Relaxed structures: TiNb15

One point defect at a time was put into TiNb15: Nb vacancy (site 1 of 4); Nb vacancy (site 3 of 4). The perfect cell has 32 atoms. Its lattice was held, and the atoms relaxed.

TiNb15 (Pm-3m), relaxed in r2SCAN+SOC:
{"group": "Pm-3m", "cell": {"a": 6.599}, "sites": [["Nb", "1b", 0.5, 0.5, 0.5], ["Nb", "3c", 0, 0.5, 0.5], ["Nb", "3d", 0, 0, 0.5], ["Nb", "8g", 0.251, 0.251, 0.251], ["Ti", "1a", 0, 0, 0]]}

A neutral Nb vacancy (site 1 of 4) in TiNb15 (Pm-3m), 32-atom cell, relaxed in r2SCAN:
{"group": "Fm-3m", "cell": {"a": 13.196}, "sites": [["Nb", "4b", 0, 0, 0.5], ["Nb", "24d", 0, 0.25, 0.25], ["Nb", "24e", 0, 0, 0.2572], ["Nb", "32f", 0.118, 0.118, 0.118], ["Nb", "32f", 0.1277, 0.1277, 0.3723], ["Ti", "8c", 0.25, 0.25, 0.25]]}

A neutral Nb vacancy (site 1 of 4) in TiNb15 (Pm-3m), 32-atom cell, relaxed in PBEsol:
{"group": "Fm-3m", "cell": {"a": 13.071}, "sites": [["Nb", "4b", 0, 0, 0.5], ["Nb", "24d", 0, 0.25, 0.25], ["Nb", "24e", 0, 0, 0.2566], ["Nb", "32f", 0.1185, 0.1185, 0.1185], ["Nb", "32f", 0.1277, 0.1277, 0.3723], ["Ti", "8c", 0.25, 0.25, 0.25]]}

A neutral Nb vacancy (site 1 of 4) in TiNb15 (Pm-3m), 32-atom cell, relaxed in r2SCAN+SOC:
{"group": "Fm-3m", "cell": {"a": 13.199}, "sites": [["Nb", "4b", 0, 0, 0.5], ["Nb", "24d", 0, 0.25, 0.25], ["Nb", "24e", 0, 0, 0.2572], ["Nb", "32f", 0.118, 0.118, 0.118], ["Nb", "32f", 0.1277, 0.1277, 0.3723], ["Ti", "8c", 0.25, 0.25, 0.25]]}

A neutral Nb vacancy (site 3 of 4) in TiNb15 (Pm-3m), 32-atom cell, relaxed in r2SCAN:
{"group": "I4/mmm", "cell": {"a": 9.331, "c": 13.196}, "sites": [["Nb", "2b", 0, 0, 0.5], ["Nb", "4c", 0, 0.5, 0], ["Nb", "4d", 0, 0.5, 0.25], ["Nb", "8f", 0.25, 0.25, 0.25], ["Nb", "8h", 0.2472, 0.2472, 0.5], ["Nb", "16n", 0, 0.2306, 0.1209], ["Nb", "16n", 0, 0.261, 0.3748], ["Ti", "4e", 0, 0, 0.2689]]}

A neutral Nb vacancy (site 3 of 4) in TiNb15 (Pm-3m), 32-atom cell, relaxed in PBEsol:
{"group": "I4/mmm", "cell": {"a": 9.242, "c": 13.071}, "sites": [["Nb", "2b", 0, 0, 0.5], ["Nb", "4c", 0, 0.5, 0], ["Nb", "4d", 0, 0.5, 0.25], ["Nb", "8f", 0.25, 0.25, 0.25], ["Nb", "8h", 0.2466, 0.2466, 0.5], ["Nb", "16n", 0, 0.2324, 0.1206], ["Nb", "16n", 0, 0.2595, 0.3742], ["Ti", "4e", 0, 0, 0.2661]]}

A neutral Nb vacancy (site 3 of 4) in TiNb15 (Pm-3m), 32-atom cell, relaxed in r2SCAN+SOC:
{"group": "I4/mmm", "cell": {"a": 9.333, "c": 13.199}, "sites": [["Nb", "2b", 0, 0, 0.5], ["Nb", "4c", 0, 0.5, 0], ["Nb", "4d", 0, 0.5, 0.25], ["Nb", "8f", 0.25, 0.25, 0.25], ["Nb", "8h", 0.247, 0.247, 0.5], ["Nb", "16n", 0, 0.2308, 0.1208], ["Nb", "16n", 0, 0.2608, 0.3748], ["Ti", "4e", 0, 0, 0.2686]]}
